Relaxed structures: W3Mo3Ni2

One point defect at a time was put into W3Mo3Ni2: W-on-Ni antisite (next to 4 Mo and 8 W); Ni-on-Mo antisite (next to 6 Mo, 4 Ni and 2 W). The perfect cell has 32 atoms. Its lattice was held, and the atoms relaxed.

A neutral W-on-Ni antisite (next to 4 Mo and 8 W) in W3Mo3Ni2 (P4mm), 32-atom cell, relaxed in r2SCAN:
{"group": "I4mm", "cell": {"a": 7.72, "c": 15.484}, "sites": [["Mo", "8c", 0.2499, 0.2499, 0.7486], ["Mo", "8d", 0, 0.2477, 0.6263], ["Mo", "8d", 0, 0.2579, 0.1287], ["Ni", "2a", 0, 0, 0.2489], ["Ni", "2a", 0, 0, 0.4989], ["Ni", "2a", 0, 0, 0.7523], ["Ni", "4b", 0, 0.5, 0.2511], ["Ni", "4b", 0, 0.5, 0.4987], ["W", "2a", 0, 0, 0.001], ["W", "8c", 0.2438, 0.2438, 0.5011], ["W", "8d", 0, 0.2479, 0.3737], ["W", "8d", 0, 0.2555, 0.8714]]}

A neutral W-on-Ni antisite (next to 4 Mo and 8 W) in W3Mo3Ni2 (P4mm), 32-atom cell, relaxed in PBEsol:
{"group": "I4mm", "cell": {"a": 7.681, "c": 15.408}, "sites": [["Mo", "8c", 0.2499, 0.2499, 0.7485], ["Mo", "8d", 0, 0.2476, 0.6265], ["Mo", "8d", 0, 0.2578, 0.1285], ["Ni", "2a", 0, 0, 0.2484], ["Ni", "2a", 0, 0, 0.4992], ["Ni", "2a", 0, 0, 0.7523], ["Ni", "4b", 0, 0.5, 0.2508], ["Ni", "4b", 0, 0.5, 0.499], ["W", "2a", 0, 0, 0.0013], ["W", "8c", 0.2438, 0.2438, 0.5012], ["W", "8d", 0, 0.2479, 0.3735], ["W", "8d", 0, 0.2552, 0.8716]]}

A neutral Ni-on-Mo antisite (next to 6 Mo, 4 Ni and 2 W) in W3Mo3Ni2 (P4mm), 32-atom cell, relaxed in r2SCAN:
32
Lattice="0 7.72 0 -7.72 0 0 3.86 3.86 7.7421" pbc="T T T"
Ni -3.86 0.058 0.011
Ni 0 0.061 0.025
W -5.844 1.93 0.017
W -1.876 1.93 0.017
Ni -3.86 3.802 0.011
Ni 0 3.799 0.025
W -5.764 5.79 0.065
W -1.956 5.79 0.065
Mo -3.86 1.93 1.936
Ni 0 1.93 1.925
Mo -5.83 3.802 1.941
Mo -1.89 3.802 1.941
Mo -3.86 5.79 1.949
Mo 0 5.79 1.926
Mo -5.83 7.778 1.941
Mo -1.89 7.778 1.941
Ni 0 3.804 3.847
Mo -5.781 5.79 3.8
Mo -1.939 5.79 3.8
Ni 0 7.776 3.847
Mo -1.887 1.93 3.853
Mo 1.887 1.93 3.853
Ni -3.86 3.8 3.867
Ni -3.86 7.78 3.867
W -3.86 5.79 5.721
W 0 5.79 5.729
W -1.929 3.863 5.804
W 1.929 3.863 5.804
W -1.929 7.717 5.804
W 1.929 7.717 5.804
W -3.86 9.65 5.897
W 0 9.65 5.869

A neutral Ni-on-Mo antisite (next to 6 Mo, 4 Ni and 2 W) in W3Mo3Ni2 (P4mm), 32-atom cell, relaxed in PBEsol:
32
Lattice="0 7.6812 0 -7.6812 0 0 3.8406 3.8406 7.7039" pbc="T T T"
Ni -3.841 0.05 0.015
Ni 0 0.05 0.024
W -5.809 1.92 0.021
W -1.872 1.92 0.021
Ni -3.841 3.791 0.015
Ni 0 3.79 0.024
W -5.738 5.761 0.065
W -1.943 5.761 0.065
Mo -3.841 1.92 1.929
Ni 0 1.92 1.916
Mo -5.801 3.785 1.934
Mo -1.88 3.785 1.934
Mo -3.841 5.761 1.938
Mo 0 5.761 1.923
Mo -5.801 7.737 1.934
Mo -1.88 7.737 1.934
Mo -1.88 1.92 3.829
Mo 1.88 1.92 3.829
Ni -3.841 3.789 3.842
Ni 0 3.794 3.83
Mo -5.748 5.761 3.782
Mo -1.933 5.761 3.782
Ni -3.841 7.733 3.842
Ni 0 7.728 3.83
W -3.841 5.761 5.702
W 0 5.761 5.709
W -1.92 3.842 5.773
W 1.92 3.842 5.773
W -1.92 7.679 5.773
W 1.92 7.679 5.773
W 0 9.601 5.832
W -3.841 9.601 5.851
